Crystal record: Si3GeSn2 (P3m1)

The starting structure is that of Si (Fd-3m), with 1/6 of the Si replaced by Ge and 1/3 of the Si replaced by Sn in one ordered arrangement.

Method
Structure relaxed by PBEsol in the program GPAW. Relaxed separately: the machine-learned potential SevenNet-0.

Computing times, on virtual CPUs of a shared server
Method | k-points | One run
PBEsol (GPAW) | 11×11×4 | 2.7 min on 2 CPUs
SevenNet-0 | n/a | under 1 s on 1 CPU
One run is the wall time to compute the 6-atom cell from scratch, at fixed geometry with those k-points, plus any analysis of its bands, orbitals and charges, which differs between methods.

The density of states is a broadened average over interpolated bands, and can be 20% or more from the value at the Fermi level itself. The orbitals' densities at the program's own Fermi level add up to more than the PBEsol density of states. Two such values in three are over 10% too low, and some by half.

Structure
{"space_group": "P3m1 (No. 156)", "abc_angstrom": [4.138, 4.138, 10.132], "angles": [90, 90, 120], "sites": [["Si", "1a", 0, 0, 0.746], ["Si", "1a", 0, 0, 0.5147], ["Si", "1c", 0.6667, 0.3333, 0.169], ["Ge", "1b", 0.3333, 0.6667, 0.8175], ["Sn", "1c", 0.6667, 0.3333, 0.4242], ["Sn", "1b", 0.3333, 0.6667, 0.0788]]}

Properties
Property | Method and value
Formation energy (eV/atom) | PBEsol gives 0.117, SevenNet-0 gives 0.129
Volume per atom (Å³) | PBEsol gives 25.05, SevenNet-0 gives 25.64
Bulk modulus (GPa) | SevenNet-0 gives 52
Density of states at E_F (states/eV per atom) | PBEsol gives 0.02

It has no band gap in PBEsol, and the states at the Fermi level are mainly Si p and Sn p.

Stability
At 0 K, SevenNet-0 finds no imaginary vibration in a supercell of 24 atoms. In PBEsol it is unstable against its elements.